Relaxed structures from a DFT study of interstitial N in InSb (F-43m)

They can include metastable forms and reference structures, such as a clean host or a free molecule. Learned potentials proposed many of the starting structures, and made any amorphous part.

A periodic cell (In27NSb27, charge -3), relaxed in r2SCAN+rVV10:
55
Lattice="9.7811 0 -9.7811 0 9.7811 -9.7811 9.7811 9.7811 0" pbc="T T T"
Sb 14.68 14.668 -18.115
Sb 11.409 11.413 -17.931
Sb 17.922 17.921 -17.921
In 13.409 15.965 -15.952
In 15.951 13.398 -15.944
Sb 14.662 11.252 -14.66
Sb 11.232 14.688 -14.671
N 14.674 14.678 -14.675
Sb 18.118 14.675 -14.68
Sb 14.672 18.147 -14.677
Sb 11.395 8.175 -14.643
Sb 8.195 11.387 -14.63
In 13.394 13.422 -13.387
In 15.945 15.964 -13.405
In 6.535 13.035 -13.026
In 9.774 9.75 -12.863
Sb 7.97 7.971 -11.599
Sb 11.53 11.521 -11.536
Sb 11.387 4.931 -11.384
Sb 14.645 8.175 -11.388
Sb 4.929 11.384 -11.369
Sb 17.933 11.417 -11.413
Sb 8.194 14.633 -11.37
Sb 11.422 17.925 -11.424
Sb 14.674 14.684 -11.225
In 9.777 6.722 -9.785
In 6.701 9.749 -9.795
In 12.862 9.755 -9.778
In 9.775 12.841 -9.777
In 9.78 19.545 -9.781
In 6.539 3.249 -9.718
In 3.242 6.537 -9.708
Sb 8.179 4.93 -8.177
Sb 4.918 8.18 -8.17
Sb 14.631 11.382 -8.198
Sb 11.368 14.631 -8.199
Sb 11.58 7.982 -7.983
Sb 8.024 11.51 -8.022
In 9.79 9.749 -6.693
In 6.544 0.097 -6.54
In 9.726 3.252 -6.533
In 0.078 6.533 -6.54
In 6.516 6.516 -6.519
In 3.248 9.737 -6.532
In 13.027 13.034 -6.538
Sb 4.89 4.863 -4.893
Sb 8.164 8.178 -4.917
Sb 11.368 11.384 -4.933
In 3.269 6.516 -3.263
In 3.243 0.093 -3.245
In 0.065 3.251 -3.244
In 9.708 6.537 -3.243
In 6.532 9.736 -3.244
In 3.241 3.247 -0.059
In 6.54 6.53 -0.069

A periodic cell (In27NSb27, charge -1), relaxed in r2SCAN+rVV10:
55
Lattice="9.7811 0 -9.7811 0 9.7811 -9.7811 9.7811 9.7811 0" pbc="T T T"
In 16.284 16.216 -19.321
Sb 18.124 18.066 -18.217
Sb 14.45 14.472 -17.982
Sb 10.88 10.902 -17.336
In 9.774 6.697 -16.351
In 6.731 9.784 -16.437
In 16.246 13.069 -16.308
In 13.033 16.262 -16.315
In 13.024 9.81 -15.955
Sb 14.794 17.919 -14.858
Sb 17.895 14.776 -14.778
Sb 8.229 11.414 -14.67
Sb 11.446 14.729 -14.564
Sb 11.452 8.014 -14.463
Sb 14.765 11.449 -14.521
In 19.486 13.149 -13.115
In 16.282 16.328 -13.054
In 9.79 9.754 -12.983
In 6.558 12.949 -13.044
In 13.067 13.062 -12.951
In 13.093 6.42 -12.864
In 16.337 9.736 -12.921
Sb 11.505 17.813 -11.638
Sb 4.871 11.351 -11.506
Sb 8.088 8.175 -11.372
Sb 11.416 11.41 -11.362
Sb 17.885 11.549 -11.415
Sb 8.059 14.648 -11.363
Sb 11.312 4.873 -11.347
Sb 14.724 8.093 -11.287
Sb 14.683 14.736 -11.341
In 9.784 13.082 -9.769
In 6.512 3.335 -9.673
In 3.238 6.595 -9.728
In 9.735 6.579 -9.739
In 6.446 9.819 -9.749
In 13.08 9.795 -9.745
N 2.079 11.041 -9.395
Sb 8.123 11.441 -8.151
Sb 8.119 4.992 -8.058
Sb 11.409 8.177 -8.121
Sb 4.757 8.299 -8.068
Sb 14.685 11.43 -8.082
Sb 11.395 14.717 -8.118
In 3.245 3.307 -6.478
In 9.832 3.419 -6.457
In 6.395 6.614 -6.501
In 9.761 9.822 -6.512
Sb 8.125 8.172 -4.883
Sb 11.388 11.437 -4.866
Sb 4.914 4.876 -4.822
In 13.138 9.712 -3.441
In 9.658 6.466 -3.249
In 0.397 0.28 -0.529
In 3.068 3.024 -0.126

A periodic cell (In27NSb27, charge +1), relaxed in r2SCAN+rVV10:
55
Lattice="9.7811 0 -9.7811 0 9.7811 -9.7811 9.7811 9.7811 0" pbc="T T T"
In 16.475 16.541 -19.443
N 10.072 9.309 -18.405
Sb 14.626 14.646 -18.111
Sb 11.114 11.034 -17.785
Sb 18.171 18.188 -17.608
In 16.219 13.074 -16.395
In 9.854 6.493 -16.171
Sb 11.423 14.577 -14.812
Sb 14.746 17.885 -14.839
Sb 14.611 11.462 -14.728
Sb 17.846 14.676 -14.733
Sb 11.447 8.113 -14.523
Sb 8.092 11.506 -14.436
In 16.286 16.323 -13.055
In 9.784 9.781 -12.974
In 13.017 13.064 -13.041
In 13.103 6.486 -12.918
In 6.471 13.174 -12.834
Sb 11.66 17.768 -11.783
Sb 17.801 11.545 -11.585
Sb 11.349 4.853 -11.413
Sb 8.127 8.138 -11.401
Sb 14.724 8.196 -11.375
Sb 4.84 11.37 -11.384
Sb 11.411 11.447 -11.387
Sb 14.651 14.697 -11.425
Sb 8.207 14.809 -11.338
In 12.806 3.057 -9.799
In 6.489 3.321 -9.754
In 9.764 6.516 -9.779
In 3.259 6.563 -9.755
In 6.519 9.775 -9.768
In 13.051 9.808 -9.786
In 9.781 13.073 -9.767
Sb 11.412 8.156 -8.191
Sb 8.132 11.439 -8.169
Sb 14.651 11.461 -8.154
Sb 11.401 14.726 -8.15
Sb 8.153 4.887 -8.133
Sb 4.893 8.157 -8.129
In 13.046 6.467 -6.635
In 9.781 9.793 -6.581
In 9.649 3.163 -6.486
In 3.257 3.326 -6.528
In 6.504 6.498 -6.508
In 6.529 0.219 -6.423
In 3.261 9.69 -6.431
Sb 11.405 11.431 -4.957
Sb 8.149 8.168 -4.947
Sb 4.891 4.893 -4.843
In 13.197 9.832 -3.489
In 9.775 6.431 -3.439
In 6.452 9.781 -3.375
In 9.766 13.101 -3.386
In 9.873 9.746 -0.923

A periodic cell (In27NSb27, charge -2, atomic moments summing to 0.6 μB), relaxed in r2SCAN+rVV10:
55
Lattice="9.7811 0 -9.7811 0 9.7811 -9.7811 9.7811 9.7811 0" pbc="T T T"
Sb 14.684 14.668 -18.092
Sb 11.41 11.406 -17.933
Sb 17.919 17.939 -17.919
In 15.984 13.328 -15.967
In 13.411 15.947 -15.936
Sb 14.67 11.193 -14.675
N 14.686 14.597 -14.662
Sb 11.254 14.666 -14.664
Sb 18.105 14.67 -14.677
Sb 14.671 18.124 -14.672
Sb 11.387 8.17 -14.63
Sb 8.185 11.396 -14.64
In 13.379 13.33 -13.364
In 15.951 15.957 -13.395
In 6.523 13.035 -13.037
In 9.764 9.766 -12.888
Sb 7.981 7.989 -11.582
Sb 11.5 11.53 -11.509
Sb 11.386 4.936 -11.376
Sb 14.629 8.176 -11.383
Sb 4.923 11.393 -11.376
Sb 17.929 11.413 -11.416
Sb 8.161 14.67 -11.403
Sb 11.418 17.938 -11.426
Sb 14.667 14.673 -11.242
In 9.781 6.731 -9.782
In 6.678 9.767 -9.799
In 12.877 9.769 -9.769
In 9.778 12.968 -9.787
In 9.777 19.552 -9.783
In 6.548 3.245 -9.722
In 3.239 6.553 -9.729
Sb 8.184 4.936 -8.182
Sb 4.929 8.171 -8.181
Sb 14.632 11.393 -8.194
Sb 11.396 14.666 -8.169
Sb 8.058 11.529 -8.062
Sb 11.575 7.994 -7.986
In 9.793 9.767 -6.678
In 3.23 9.704 -6.552
In 6.532 0.09 -6.538
In 9.729 3.245 -6.546
In 6.52 6.512 -6.525
In 0.057 6.552 -6.539
In 13.037 13.037 -6.528
Sb 4.889 4.882 -4.892
Sb 8.173 8.172 -4.934
Sb 11.373 11.394 -4.93
In 3.263 6.513 -3.255
In 9.728 6.55 -3.251
In 3.242 0.088 -3.247
In 0.064 3.246 -3.231
In 6.549 9.706 -3.231
In 6.538 6.553 -0.052
In 3.238 3.243 -0.048

A periodic cell (In27NSb27, atomic moments summing to 0.5 μB), relaxed in r2SCAN+rVV10:
55
Lattice="9.7811 0 -9.7811 0 9.7811 -9.7811 9.7811 9.7811 0" pbc="T T T"
In 16.35 16.307 -19.423
Sb 14.522 14.531 -18.055
Sb 18.182 18.117 -18.107
Sb 10.997 11.025 -17.268
In 6.692 9.806 -16.39
In 13.056 16.24 -16.353
In 9.793 6.632 -16.323
In 16.224 13.069 -16.339
In 13.064 9.658 -15.951
Sb 17.872 14.749 -14.777
Sb 14.776 17.902 -14.848
Sb 8.162 11.414 -14.581
Sb 14.722 11.445 -14.569
Sb 11.447 14.68 -14.631
Sb 11.421 7.986 -14.433
In 6.509 6.55 -13.055
In 19.488 13.138 -13.127
In 9.797 9.763 -12.957
In 16.339 9.76 -12.972
In 6.519 13.01 -12.975
In 13.042 13.043 -12.965
In 13.114 6.415 -12.86
Sb 11.514 17.82 -11.616
Sb 4.859 11.342 -11.479
Sb 11.288 4.898 -11.371
Sb 8.079 8.184 -11.373
Sb 17.902 11.533 -11.429
Sb 8.129 14.672 -11.365
Sb 14.672 14.721 -11.382
Sb 14.721 8.14 -11.319
Sb 11.419 11.409 -11.344
In 6.486 3.306 -9.722
In 3.24 6.552 -9.744
In 9.739 6.605 -9.744
In 6.464 9.829 -9.735
In 13.072 9.789 -9.73
In 9.785 13.064 -9.745
N 2.055 11.08 -9.346
Sb 8.074 4.998 -8.129
Sb 4.781 8.249 -8.104
Sb 11.415 8.171 -8.113
Sb 8.13 11.434 -8.13
Sb 14.686 11.427 -8.091
Sb 11.409 14.696 -8.114
In 3.253 3.287 -6.471
In 6.411 6.603 -6.5
In 9.774 9.816 -6.503
In 9.628 3.442 -6.4
Sb 8.134 8.165 -4.894
Sb 11.396 11.432 -4.86
Sb 4.912 4.878 -4.83
In 13.137 9.71 -3.433
In 9.711 6.473 -3.29
In 0.367 0.238 -0.46
In 3.054 3.069 -0.176

A periodic cell (In27NSb27, charge +1), relaxed in r2SCAN+rVV10:
55
Lattice="9.7811 0 -9.7811 0 9.7811 -9.7811 9.7811 9.7811 0" pbc="T T T"
Sb 11.714 11.084 -18.23
Sb 17.996 18.007 -17.867
Sb 14.835 14.906 -17.744
In 10.05 12.93 -16.518
In 6.588 9.872 -16.244
Sb 11.357 8.233 -14.745
Sb 14.684 11.375 -14.66
Sb 8.168 11.589 -14.667
Sb 11.464 14.62 -14.74
Sb 17.922 14.667 -14.676
Sb 14.747 18.029 -14.593
In 13.046 6.661 -13.144
In 9.741 9.866 -13.092
In 9.701 16.096 -13.109
In 13.05 13.02 -13.044
In 16.292 16.268 -13.021
In 6.304 12.922 -12.797
Sb 11.193 5.159 -11.615
Sb 8.084 8.24 -11.47
Sb 11.339 17.716 -11.48
Sb 14.664 8.168 -11.402
Sb 11.4 11.413 -11.419
Sb 17.926 11.37 -11.428
Sb 8.066 14.609 -11.36
Sb 14.682 14.627 -11.407
Sb 4.602 11.09 -11.114
N 3.194 11.867 -9.852
In 12.996 4.198 -9.784
In 9.669 6.668 -9.767
In 16.388 6.653 -9.766
In 13.037 9.813 -9.78
In 9.765 13.013 -9.772
In 16.316 13.008 -9.781
In 13.043 16.246 -9.774
In 6.514 9.646 -9.623
Sb 8.253 4.799 -8.188
Sb 4.986 7.894 -8.056
Sb 11.418 8.171 -8.149
Sb 8.148 11.37 -8.137
Sb 14.686 11.399 -8.139
Sb 11.405 14.623 -8.145
In 3.426 9.653 -6.524
In 9.759 9.736 -6.503
In 6.532 12.979 -6.503
In 13.038 13.007 -6.514
In 9.797 16.263 -6.529
In 6.62 6.268 -6.422
In 13.056 6.676 -6.404
Sb 8.15 8.066 -4.891
Sb 11.391 11.374 -4.897
Sb 4.844 4.802 -4.794
In 6.538 9.729 -3.277
In 12.896 9.671 -3.261
In 9.757 12.98 -3.282
In 9.771 9.662 -0.14

A periodic cell (In27NSb27, atomic moments summing to 0.5 μB), relaxed in r2SCAN+rVV10:
55
Lattice="9.7811 0 -9.7811 0 9.7811 -9.7811 9.7811 9.7811 0" pbc="T T T"
Sb 14.551 14.875 -17.975
Sb 11.446 11.402 -17.922
Sb 17.935 17.94 -17.92
In 16.187 13.242 -16.372
In 9.778 6.536 -16.274
In 9.78 13.01 -16.298
Sb 14.699 11.467 -14.75
Sb 11.423 8.164 -14.66
Sb 8.146 11.381 -14.667
Sb 17.938 14.669 -14.658
Sb 14.656 17.913 -14.66
Sb 11.477 14.527 -14.622
In 6.525 6.512 -13.032
In 13.115 6.612 -13.004
In 3.283 9.746 -12.997
In 9.781 9.782 -13.017
In 13.094 12.927 -12.994
In 6.53 13.002 -13.033
In 9.858 3.424 -12.916
In 9.901 16.149 -12.948
Sb 14.81 8.332 -11.549
Sb 8.151 8.134 -11.39
Sb 4.881 11.417 -11.373
Sb 11.426 11.355 -11.356
Sb 18.044 11.405 -11.431
Sb 14.678 14.637 -11.414
Sb 8.099 14.68 -11.398
Sb 11.438 17.893 -11.379
Sb 11.469 5.068 -11.296
In 16.242 12.869 -9.879
In 13.042 3.293 -9.759
In 16.269 6.631 -9.837
In 6.516 9.747 -9.772
In 0.04 9.765 -9.753
In 9.808 13.09 -9.829
In 3.3 6.483 -9.746
In 12.96 9.601 -9.719
In 9.738 6.569 -9.633
Sb 8.107 4.679 -8.274
Sb 7.997 11.62 -8.272
Sb 14.609 11.332 -8.175
Sb 4.93 8.111 -8.116
Sb 11.403 14.676 -8.13
Sb 11.093 8.321 -7.852
In 6.463 6.262 -6.65
In 3.289 3.264 -6.541
In 12.879 6.598 -6.467
In 3.292 9.769 -6.512
In 16.278 9.777 -6.515
In 9.514 10.42 -6.279
Sb 8.666 7.497 -5.422
N 8.06 9.383 -5.1
Sb 4.868 4.857 -4.841
Sb 11.515 11.561 -4.728
In 6.773 9.95 -3.518

A periodic cell (In27NSb27, atomic moments summing to 0.6 μB), relaxed in r2SCAN+rVV10:
55
Lattice="9.7811 0 -9.7811 0 9.7811 -9.7811 9.7811 9.7811 0" pbc="T T T"
Sb 11.413 11.38 -17.94
Sb 14.808 14.506 -17.947
Sb 17.923 17.919 -17.938
In 13.048 9.778 -16.287
In 9.792 13.02 -16.318
In 13.204 16.14 -16.346
In 16.3 19.544 -16.3
Sb 11.408 8.136 -14.671
Sb 8.155 11.399 -14.681
Sb 17.936 14.646 -14.679
Sb 11.402 14.708 -14.735
Sb 14.67 17.895 -14.696
Sb 14.671 11.387 -14.635
In 13.021 13.089 -13.102
In 9.778 9.762 -13.043
In 6.532 13.021 -13.032
In 16.302 16.283 -13.049
In 13.057 19.518 -13.036
In 16.129 9.706 -12.888
Sb 11.44 4.777 -11.468
Sb 11.381 11.468 -11.469
Sb 8.165 14.699 -11.456
Sb 8.172 8.111 -11.415
Sb 4.929 11.354 -11.415
Sb 17.876 11.382 -11.414
Sb 14.663 14.661 -11.422
Sb 11.397 17.922 -11.416
Sb 14.522 8.109 -11.255
In 9.78 6.369 -9.892
In 6.53 3.28 -9.774
In 3.268 6.526 -9.794
In 6.55 9.732 -9.761
In 19.54 9.78 -9.794
In 3.29 12.983 -9.784
In 9.779 13.085 -9.808
In 6.532 16.266 -9.78
In 12.964 9.93 -9.741
Sb 11.645 7.848 -8.37
Sb 8.228 11.364 -8.188
Sb 11.415 14.683 -8.159
Sb 8.16 4.896 -8.138
Sb 4.89 8.136 -8.138
Sb 14.689 11.443 -8.123
N 10.459 8.067 -6.752
In 3.291 3.322 -6.513
In 6.565 6.56 -6.499
In 6.606 12.913 -6.496
In 9.777 16.295 -6.523
In 9.654 9.95 -6.254
Sb 4.934 4.914 -4.873
Sb 8.017 8.213 -4.755
Sb 11.492 11.465 -4.84
In 3.252 6.502 -3.26
In 9.781 6.566 -3.328
In 9.746 12.994 -3.261

A periodic cell (In27NSb27, charge -1), relaxed in r2SCAN+rVV10:
55
Lattice="9.7811 0 -9.7811 0 9.7811 -9.7811 9.7811 9.7811 0" pbc="T T T"
Sb 14.788 14.762 -17.968
Sb 17.964 18.013 -17.917
Sb 11.029 11.566 -17.709
In 13.086 10.079 -16.434
In 9.826 6.578 -16.3
In 16.385 13.146 -16.305
In 16.253 19.538 -16.254
In 9.431 12.972 -15.898
Sb 11.384 8.428 -14.835
Sb 14.743 11.521 -14.668
Sb 11.391 14.658 -14.728
Sb 17.983 14.763 -14.641
Sb 14.696 17.835 -14.619
Sb 7.917 11.275 -14.354
In 16.365 9.864 -13.05
In 9.813 16.283 -13.053
In 13.051 13.11 -13.044
In 6.694 6.663 -12.871
In 9.72 9.656 -12.867
Sb 11.563 5.052 -11.775
Sb 14.743 8.187 -11.463
Sb 11.435 11.414 -11.434
Sb 17.99 11.494 -11.424
Sb 8.162 14.668 -11.42
Sb 14.708 14.718 -11.407
Sb 11.408 17.947 -11.413
Sb 4.869 11.286 -11.325
Sb 8.519 7.85 -11.045
In 6.704 9.662 -9.852
In 9.803 0.051 -9.789
In 3.284 6.551 -9.771
In 12.989 9.674 -9.825
In 9.801 13.024 -9.787
In 16.229 12.979 -9.783
In 6.625 16.381 -9.785
In 10.413 5.285 -9.232
N 11.536 3.471 -8.86
Sb 11.278 7.941 -8.333
Sb 4.876 8.266 -8.184
Sb 14.605 11.316 -8.166
Sb 8.159 11.415 -8.15
Sb 11.412 14.697 -8.169
Sb 7.992 4.752 -7.992
In 13.049 6.559 -6.588
In 9.803 9.685 -6.626
In 13.04 13.039 -6.558
In 6.476 6.637 -6.522
Sb 11.419 11.342 -4.983
Sb 4.865 4.941 -4.941
Sb 8.18 8.168 -4.882
In 3.3 6.825 -3.526
In 0.082 3.271 -3.349
In 13.046 9.758 -3.304
In 6.331 3.313 -3.128
In 3.486 3.568 -0.304

A periodic cell (In27NSb27, charge -1), relaxed in r2SCAN+rVV10:
55
Lattice="9.7811 0 -9.7811 0 9.7811 -9.7811 9.7811 9.7811 0" pbc="T T T"
In 13.075 13.032 -19.5
Sb 11.501 11.32 -17.892
Sb 14.697 14.696 -17.894
Sb 17.892 18.06 -17.932
In 9.663 6.645 -16.277
In 9.885 12.993 -16.271
Sb 11.366 8.181 -14.599
Sb 14.683 11.409 -14.639
Sb 8.135 11.5 -14.62
Sb 11.412 14.725 -14.648
Sb 17.94 14.682 -14.647
Sb 14.701 17.964 -14.649
In 6.512 6.515 -13.011
In 3.268 9.766 -12.981
In 9.762 9.862 -12.997
In 13.072 13.105 -13.021
In 6.473 13.04 -12.909
In 13.015 6.774 -12.771
Sb 18.184 11.255 -11.732
Sb 11.406 17.832 -11.451
Sb 8.159 8.164 -11.398
Sb 11.387 11.516 -11.385
Sb 8.132 14.752 -11.406
Sb 11.447 4.91 -11.343
Sb 14.719 8.385 -11.257
Sb 4.907 11.327 -11.293
Sb 14.728 14.658 -11.34
In 16.703 12.97 -10.179
In 9.864 6.627 -9.756
In 16.291 6.577 -9.755
In 0.082 9.764 -9.814
In 3.27 6.54 -9.706
In 6.537 9.678 -9.653
In 9.743 13.135 -9.745
In 13.058 10.052 -9.644
Sb 15.073 11.598 -8.373
Sb 8.329 4.755 -8.285
Sb 11.466 8.26 -8.103
Sb 8.176 11.406 -8.126
Sb 11.282 14.802 -8.083
Sb 5.025 7.942 -7.97
N 4.663 3.554 -7.608
In 5.875 5.284 -7.086
In 6.505 0.103 -6.479
In 13.057 6.554 -6.502
In 3.336 9.673 -6.453
In 6.537 13.027 -6.497
In 9.618 9.632 -6.432
In 3.038 3.575 -6.221
Sb 7.796 7.808 -5.252
Sb 11.449 11.281 -4.981
Sb 4.771 5.008 -4.52
In 0.202 3.301 -3.392
In 9.625 6.652 -3.404
In 6.6 9.627 -3.431

A periodic cell (In64NSb64, atomic moments summing to 0.5 μB), relaxed in r2SCAN+rVV10:
129
Lattice="-13.0415 0 13.0415 0 13.0415 13.0415 -13.0415 13.0415 0" pbc="T T T"
In -6.506 3.272 3.245
In -9.761 6.523 3.242
In -13.022 9.858 3.206
In -16.16 13.056 3.181
In -3.303 6.556 3.269
In -0.14 3.449 3.389
In -9.67 12.858 3.572
Sb -4.877 4.878 4.902
Sb -8.138 8.142 4.893
Sb -14.688 14.694 4.957
Sb -11.408 11.264 5.066
In -6.511 6.509 6.516
In -0.025 6.533 6.527
In -3.285 9.779 6.508
In -9.74 9.665 6.644
In -13.036 13.034 6.551
In -6.481 13.016 6.574
In -16.325 16.293 6.577
In -9.794 16.296 6.554
Sb -8.144 4.882 8.14
Sb -17.936 14.627 8.138
Sb -11.433 8.08 8.205
Sb -4.884 8.137 8.157
Sb -14.684 11.403 8.159
Sb -8.12 11.38 8.196
Sb -11.404 14.659 8.178
Sb -14.68 17.939 8.17
In -6.49 3.247 9.736
In -0.034 9.728 9.704
In -9.763 6.487 9.804
In -6.487 9.749 9.825
In -13.044 9.782 9.784
In -16.307 13.025 9.8
In -9.761 13.025 9.797
In -3.249 13.012 9.787
In -13.041 16.305 9.782
In -16.31 19.562 9.814
Sb -21.169 14.63 11.285
Sb -11.487 4.908 11.375
Sb -8.144 8.121 11.434
Sb -14.706 8.167 11.393
Sb -17.968 11.412 11.409
Sb -11.405 11.401 11.416
Sb -4.845 11.385 11.443
Sb -14.672 14.671 11.408
Sb -8.129 14.672 11.407
Sb -17.945 17.909 11.411
Sb -11.394 17.93 11.401
Sb -14.664 21.202 11.416
In -12.728 0.211 12.607
In -10 3.019 12.811
In -13.064 6.564 13.025
In -16.335 9.788 13.029
In -9.773 9.771 13.042
In -13.04 13.039 13.032
In -6.491 13.04 13.03
In -19.603 13.063 13.019
In -16.305 16.292 13.038
In -9.765 16.3 13.032
In -3.283 16.315 13.045
In -13.024 19.56 13.026
In -9.791 22.825 13.036
In -19.636 19.456 13.071
In -16.173 22.901 13.111
N -24.12 14.359 13.437
Sb -14.401 24.674 14.517
Sb -14.72 4.953 14.642
Sb -14.685 11.409 14.648
Sb -21.377 17.728 14.558
Sb -8.128 17.942 14.646
Sb -17.915 21.165 14.605
Sb -11.412 8.147 14.67
Sb -17.966 8.17 14.668
Sb -8.123 11.4 14.655
Sb -21.244 11.454 14.667
Sb -17.951 14.663 14.654
Sb -11.399 14.666 14.655
Sb -4.867 14.663 14.678
Sb -14.669 17.935 14.653
Sb -11.408 21.195 14.668
Sb -24.738 14.348 15.376
In -19.621 16.292 16.244
In -22.808 19.499 16.23
In -19.609 9.81 16.274
In -13.057 9.786 16.282
In -16.321 13.031 16.281
In -9.758 13.034 16.273
In -13.041 16.297 16.273
In -16.313 19.56 16.283
In -19.517 22.789 16.256
Sb -17.839 24.448 17.818
Sb -14.682 8.163 17.925
Sb -17.95 11.405 17.916
Sb -11.414 11.417 17.895
Sb -14.683 14.667 17.897
Sb -8.137 14.676 17.904
Sb -17.975 17.919 17.875
Sb -11.397 17.926 17.898
Sb -21.188 21.16 17.85
Sb -14.668 21.238 17.854
Sb -21.131 14.687 18.026
Sb -24.431 17.981 17.98
In -6.443 13.022 19.441
In -9.788 9.741 19.48
In -13.039 13.052 19.529
In -16.34 16.289 19.508
In -9.774 16.298 19.544
In -19.568 19.566 19.523
In -13.032 19.602 19.475
In -16.291 22.826 19.533
Sb -21.126 24.408 21.034
Sb -14.705 17.981 21.069
Sb -14.677 11.416 21.154
Sb -17.907 14.671 21.212
Sb -11.413 14.676 21.171
Sb -21.188 17.953 21.182
Sb -24.441 21.177 21.152
Sb -17.936 21.199 21.151
In -9.698 12.986 22.666
In -13.085 16.374 22.711
In -19.563 16.311 22.805
In -22.818 19.578 22.818
In -16.297 19.57 22.773
In -19.567 22.834 22.777
Sb -24.354 24.348 24.253
Sb -14.702 14.764 24.368
Sb -17.916 17.945 24.42
Sb -21.184 21.217 24.436
In -19.552 19.573 26.044

A periodic cell (In64NSb64, charge -1), relaxed in r2SCAN+rVV10:
129
Lattice="-13.0415 0 13.0415 0 13.0415 13.0415 -13.0415 13.0415 0" pbc="T T T"
In -9.771 9.761 0.012
In -3.28 0.045 3.283
In -9.774 6.506 3.283
In -13.05 9.813 3.263
In -9.729 12.985 3.292
In -2.619 5.286 3.828
N -1.51 3.465 4.201
Sb -8.171 8.22 4.855
Sb -11.465 11.472 4.918
Sb -5.069 4.766 5.051
Sb -15.064 14.814 5.136
In -3.251 9.648 6.433
In -13.056 13.268 6.443
In -13.053 6.55 6.515
In -6.585 6.62 6.537
In -16.313 9.821 6.53
In -9.813 9.818 6.513
In -16.691 16.231 6.915
Sb -8.173 4.892 8.124
Sb -8.152 11.433 8.135
Sb -14.675 11.554 8.051
Sb -14.716 17.895 8.121
Sb -4.887 8.146 8.179
Sb -11.433 8.184 8.152
Sb -11.379 14.753 8.152
Sb -18.182 14.501 8.454
In -9.793 6.52 9.749
In -13.066 9.917 9.683
In -16.286 6.543 9.793
In -19.585 9.768 9.818
In -6.533 9.8 9.773
In -9.764 13.086 9.765
In -13.074 16.323 9.788
In -16.287 19.532 9.786
In -9.741 19.533 9.841
In -13.056 22.787 9.777
In -6.679 3.295 9.912
In -16.306 12.954 9.888
Sb -14.731 8.345 11.315
Sb -11.421 4.898 11.38
Sb -8.169 8.159 11.386
Sb -4.901 11.425 11.407
Sb -11.41 11.457 11.38
Sb -14.68 14.669 11.432
Sb -8.139 14.715 11.402
Sb -17.949 17.93 11.424
Sb -11.428 17.925 11.438
Sb -14.697 21.19 11.431
Sb -17.951 11.334 11.505
Sb -21.308 14.667 11.502
In -12.966 6.78 12.802
In -6.537 6.539 13.027
In -9.762 9.837 13.011
In -0.03 13.017 13.024
In -6.486 13.112 13.032
In -9.886 3.264 13.115
In -3.287 9.791 13.052
In -19.594 13.034 13.05
In -13.056 13.028 13.061
In -16.33 16.287 13.06
In -9.775 16.313 13.069
In -13.048 19.578 13.063
In -19.427 6.614 13.179
In -16.438 9.639 13.205
Sb -14.546 5.051 14.302
Sb -11.362 8.189 14.639
Sb -8.129 11.462 14.642
Sb -21.158 11.356 14.691
Sb -14.692 11.359 14.656
Sb -24.467 14.572 14.716
Sb -17.937 14.639 14.688
Sb -11.416 14.661 14.684
Sb -4.847 14.738 14.657
Sb -21.199 17.936 14.654
Sb -14.691 17.936 14.675
Sb -8.131 17.954 14.668
Sb -17.96 21.204 14.681
Sb -11.414 21.195 14.703
Sb -14.711 24.472 14.689
Sb -17.651 7.829 14.983
In -12.865 3.546 15.992
In -19.44 9.649 16.175
In -9.702 6.589 16.292
In -13.126 9.657 16.29
In -6.524 9.834 16.297
In -16.295 12.991 16.312
In -9.843 12.968 16.313
In -6.587 16.246 16.301
In -19.562 16.308 16.285
In -13.057 16.299 16.302
In -16.313 19.579 16.305
Sb -14.748 7.906 17.838
Sb -17.939 11.343 17.909
Sb -11.486 11.316 17.918
Sb -8.211 14.611 17.934
Sb -21.166 14.668 17.933
Sb -14.685 14.661 17.928
Sb -17.945 17.945 17.93
Sb -11.432 17.932 17.94
Sb -24.346 17.993 17.887
Sb -14.689 21.224 17.933
Sb -21.169 21.26 17.942
Sb -17.95 24.483 17.941
In -19.524 13.021 19.539
In -13.061 13.006 19.545
In -22.778 16.346 19.536
In -26.059 19.537 19.54
In -16.308 16.308 19.555
In -9.81 16.278 19.559
In -19.551 19.608 19.559
In -22.885 22.782 19.594
In -19.634 26.039 19.593
Sb -14.684 11.317 21.124
Sb -11.432 14.638 21.187
Sb -17.924 14.665 21.189
Sb -14.68 17.95 21.181
Sb -21.162 17.957 21.188
Sb -24.453 21.118 21.246
Sb -17.924 21.221 21.205
Sb -21.25 24.404 21.224
In -16.291 12.975 22.757
In -19.531 16.335 22.818
In -13.056 16.298 22.798
In -22.858 26.063 22.849
Sb -14.677 14.621 24.391
Sb -17.939 17.974 24.461
Sb -21.149 21.151 24.521
Sb -24.475 24.409 24.466
In -16.254 16.319 26.002
